Cs3RbSn4Bi4 (Cm)

Cs3RbSn4Bi4 was modelled from CsSnBi (P63mc) by replacing 25% of the Cs by Rb in an ordered pattern.

r2SCAN: meta-GGA DFT (VASP), gave the structure
PBEsol: plane-wave DFT (VASP), relaxed for itself
PET-OMat-S+D3(BJ): machine-learned potential, relaxed for itself

Computing times, on virtual CPUs of a shared AMD EPYC server
Method | k-points | One run
r2SCAN (VASP) | 6×6×6 | 4.3 min on 16 CPUs
PBEsol (VASP) | 6×6×6 | 3.9 min on 12 CPUs
SCAN+rVV10 (VASP) | 6×6×6 | 12 min on 6 CPUs
HSE06 (VASP) | 3×3×3 | 16 min on 16 CPUs
PET-OMat-S+D3(BJ) | n/a | under 1 s on 1 CPU
One run is the wall time to compute the 12-atom cell from scratch, at fixed geometry with those k-points, plus any analysis of its bands, orbitals and charges, which differs between methods.

The crystal is monoclinic (Cm). Its primitive cell in fractional coordinates:
a, b, c = 4.616, 7.956, 14.9 Å; α, β, γ = 105.51°, 98.91°, 90°
Sn 0.9 0.9012 0.8
Sn 0.4009 0.3971 0.8018
Sn 0.649 0.6507 0.298
Sn 0.1454 0.1466 0.2907
Rb 0.9986 0.3306 0.9971
Cs 0.5011 0.8349 0.0021
Cs 0.2506 0.9186 0.5012
Cs 0.7492 0.4148 0.4984
Bi 0.8495 0.1837 0.699
Bi 0.3503 0.6812 0.7007
Bi 0.0974 0.7582 0.1948
Bi 0.596 0.2703 0.192

Formation energy (eV/atom): r2SCAN gives −0.364, PBEsol gives −0.292, PET-OMat-S+D3(BJ) gives −0.271
Volume per atom (Å³): r2SCAN gives 43.36, PBEsol gives 41.65, PET-OMat-S+D3(BJ) gives 42.46
Bulk modulus (GPa): PET-OMat-S+D3(BJ) gives 21

At 0 K, PET-OMat-S+D3(BJ) finds a vibration that is very soft or unstable.